Relaxed structures: Ti5Si3

One point defect at a time was put into Ti5Si3: Si vacancy; Ti vacancy (15-fold site); Ti interstitial. The perfect cell has 32 atoms. Its lattice was held, and the atoms relaxed.

A neutral Si vacancy in Ti5Si3 (P63/mcm), 32-atom cell, relaxed in r2SCAN (VASP):
{"group": "Amm2", "cell": {"a": 10.232, "b": 12.899, "c": 7.447}, "sites": [["Si", "2b", 0.5, 0, 0.3931], ["Si", "4c", 0.2517, 0, 0.6097], ["Si", "4d", 0, 0.1987, 0.8035], ["Si", "4e", 0.5, 0.1955, 0.8038], ["Si", "8f", 0.2451, 0.1958, 0.1954], ["Ti", "2a", 0, 0, 0.7591], ["Ti", "2b", 0.5, 0, 0.75], ["Ti", "4c", 0.2569, 0, 0.2473], ["Ti", "4d", 0, 0.1218, 0.1242], ["Ti", "4e", 0.5, 0.1259, 0.1258], ["Ti", "8f", 0.1243, 0.1611, 0.4989], ["Ti", "8f", 0.2504, 0.1256, 0.8756], ["Ti", "8f", 0.3738, 0.1676, 0.4994]]}

A neutral Si vacancy in Ti5Si3 (P63/mcm), 32-atom cell, relaxed in PBEsol (VASP):
{"group": "Amm2", "cell": {"a": 10.137, "b": 12.819, "c": 7.401}, "sites": [["Si", "2a", 0, 0, 0.6059], ["Si", "4c", 0.2474, 0, 0.3902], ["Si", "4d", 0, 0.1959, 0.1967], ["Si", "4e", 0.5, 0.1994, 0.1965], ["Si", "8f", 0.2552, 0.1964, 0.8046], ["Ti", "2a", 0, 0, 0.2488], ["Ti", "2b", 0.5, 0, 0.2378], ["Ti", "4c", 0.2434, 0, 0.7538], ["Ti", "4d", 0, 0.1254, 0.8746], ["Ti", "4e", 0.5, 0.121, 0.8765], ["Ti", "8f", 0.1266, 0.1676, 0.5009], ["Ti", "8f", 0.2497, 0.1251, 0.124], ["Ti", "8f", 0.3762, 0.16, 0.5015]]}

A neutral Ti vacancy (15-fold site) in Ti5Si3 (P63/mcm), 32-atom cell, relaxed in r2SCAN (VASP):
{"group": "Amm2", "cell": {"a": 10.232, "b": 12.899, "c": 7.447}, "sites": [["Si", "2a", 0, 0, 0.3911], ["Si", "2b", 0.5, 0, 0.3957], ["Si", "4c", 0.2537, 0, 0.6067], ["Si", "4d", 0, 0.1935, 0.8008], ["Si", "4e", 0.5, 0.1955, 0.8042], ["Si", "8f", 0.2499, 0.1958, 0.1963], ["Ti", "2b", 0.5, 0, 0.7511], ["Ti", "4c", 0.2485, 0, 0.2504], ["Ti", "4d", 0, 0.1237, 0.1251], ["Ti", "4e", 0.5, 0.124, 0.1257], ["Ti", "8f", 0.1253, 0.1666, 0.4983], ["Ti", "8f", 0.2528, 0.1232, 0.8769], ["Ti", "8f", 0.375, 0.1677, 0.5]]}

A neutral Ti vacancy (15-fold site) in Ti5Si3 (P63/mcm), 32-atom cell, relaxed in PBEsol (VASP):
{"group": "Amm2", "cell": {"a": 10.137, "b": 12.819, "c": 7.401}, "sites": [["Si", "2a", 0, 0, 0.6042], ["Si", "2b", 0.5, 0, 0.605], ["Si", "4c", 0.25, 0, 0.3938], ["Si", "4d", 0, 0.196, 0.196], ["Si", "4e", 0.5, 0.1927, 0.2002], ["Si", "8f", 0.2494, 0.1962, 0.8035], ["Ti", "2a", 0, 0, 0.2483], ["Ti", "4c", 0.2511, 0, 0.7499], ["Ti", "4d", 0, 0.1237, 0.8747], ["Ti", "4e", 0.5, 0.1229, 0.8746], ["Ti", "8f", 0.1252, 0.1672, 0.4998], ["Ti", "8f", 0.2472, 0.1228, 0.1226], ["Ti", "8f", 0.3749, 0.1681, 0.5028]]}

A neutral Ti interstitial in Ti5Si3 (P63/mcm), 32-atom cell, relaxed in r2SCAN (VASP) (doubtful: the result may have an error that comes from the set-up or the analysis):
{"group": "P-62m", "cell": {"a": 7.447, "c": 10.232}, "sites": [["Si", "3f", 0, 0.6076, 0], ["Si", "3g", 0, 0.6342, 0.5], ["Si", "6i", 0, 0.3947, 0.245], ["Ti", "1b", 0, 0, 0.5], ["Ti", "3f", 0, 0.2473, 0], ["Ti", "3g", 0, 0.3025, 0.5], ["Ti", "4h", "1/3", "2/3", 0.1232], ["Ti", "4h", "1/3", "2/3", 0.3739], ["Ti", "6i", 0, 0.7537, 0.2523]]}

A neutral Ti interstitial in Ti5Si3 (P63/mcm), 32-atom cell, relaxed in PBEsol (VASP) (doubtful: the result may have an error that comes from the set-up or the analysis):
{"group": "P-62m", "cell": {"a": 7.401, "c": 10.137}, "sites": [["Si", "3f", 0, 0.607, 0], ["Si", "3g", 0, 0.6341, 0.5], ["Si", "6i", 0, 0.3951, 0.2451], ["Ti", "1b", 0, 0, 0.5], ["Ti", "3f", 0, 0.2467, 0], ["Ti", "3g", 0, 0.3024, 0.5], ["Ti", "4h", "1/3", "2/3", 0.1232], ["Ti", "4h", "1/3", "2/3", 0.3741], ["Ti", "6i", 0, 0.7543, 0.2517]]}
